Relaxed structures: Ba2SmCu3O7

Biaxial strain was applied to Ba2SmCu3O7 in the (001) plane. Positive strain is tensile. The atoms and the rest of the lattice relaxed, so that the only stress is the imposed one.

Ba2SmCu3O7 (Pmmm), spin-polarized, relaxed in PBEsol:
{"group": "Pmmm", "cell": {"a": 3.803, "b": 3.875, "c": 11.53}, "sites": [["Ba", "2t", 0.5, 0.5, 0.1797], ["Cu", "1a", 0, 0, 0], ["Cu", "2q", 0, 0, 0.3505], ["O", "1e", 0, 0.5, 0], ["O", "2q", 0, 0, 0.161], ["O", "2r", 0, 0.5, 0.3737], ["O", "2s", 0.5, 0, 0.3744], ["Sm", "1h", 0.5, 0.5, 0.5]]}

Ba2SmCu3O7 (Pmmm), -1% biaxial strain in the (001) plane, spin-polarized, relaxed in PBEsol:
{"group": "Pmmm", "cell": {"a": 3.765, "b": 3.836, "c": 11.629}, "sites": [["Ba", "2t", 0.5, 0.5, 0.1796], ["Cu", "1a", 0, 0, 0], ["Cu", "2q", 0, 0, 0.3504], ["O", "1e", 0, 0.5, 0], ["O", "2q", 0, 0, 0.1599], ["O", "2r", 0, 0.5, 0.3738], ["O", "2s", 0.5, 0, 0.375], ["Sm", "1h", 0.5, 0.5, 0.5]]}

Ba2SmCu3O7 (Pmmm), -2% biaxial strain in the (001) plane, spin-polarized, relaxed in PBEsol:
{"group": "Pmmm", "cell": {"a": 3.727, "b": 3.798, "c": 11.74}, "sites": [["Ba", "2t", 0.5, 0.5, 0.1794], ["Cu", "1a", 0, 0, 0], ["Cu", "2q", 0, 0, 0.3502], ["O", "1e", 0, 0.5, 0], ["O", "2q", 0, 0, 0.1587], ["O", "2r", 0, 0.5, 0.3739], ["O", "2s", 0.5, 0, 0.3756], ["Sm", "1h", 0.5, 0.5, 0.5]]}

Ba2SmCu3O7 (Pmmm), -3% biaxial strain in the (001) plane, spin-polarized, relaxed in PBEsol:
{"group": "Pmmm", "cell": {"a": 3.689, "b": 3.759, "c": 11.851}, "sites": [["Ba", "2t", 0.5, 0.5, 0.1792], ["Cu", "1a", 0, 0, 0], ["Cu", "2q", 0, 0, 0.3498], ["O", "1e", 0, 0.5, 0], ["O", "2q", 0, 0, 0.1575], ["O", "2r", 0, 0.5, 0.374], ["O", "2s", 0.5, 0, 0.3762], ["Sm", "1h", 0.5, 0.5, 0.5]]}

Ba2SmCu3O7 (Pmmm), -3% biaxial strain in the (001) plane, other dimensions held, spin-polarized, relaxed in PBEsol:
{"group": "Pmmm", "cell": {"a": 3.689, "b": 3.759, "c": 11.53}, "sites": [["Ba", "2t", 0.5, 0.5, 0.1794], ["Cu", "1a", 0, 0, 0], ["Cu", "2q", 0, 0, 0.3489], ["O", "1e", 0, 0.5, 0], ["O", "2q", 0, 0, 0.1606], ["O", "2r", 0, 0.5, 0.3728], ["O", "2s", 0.5, 0, 0.3744], ["Sm", "1h", 0.5, 0.5, 0.5]]}
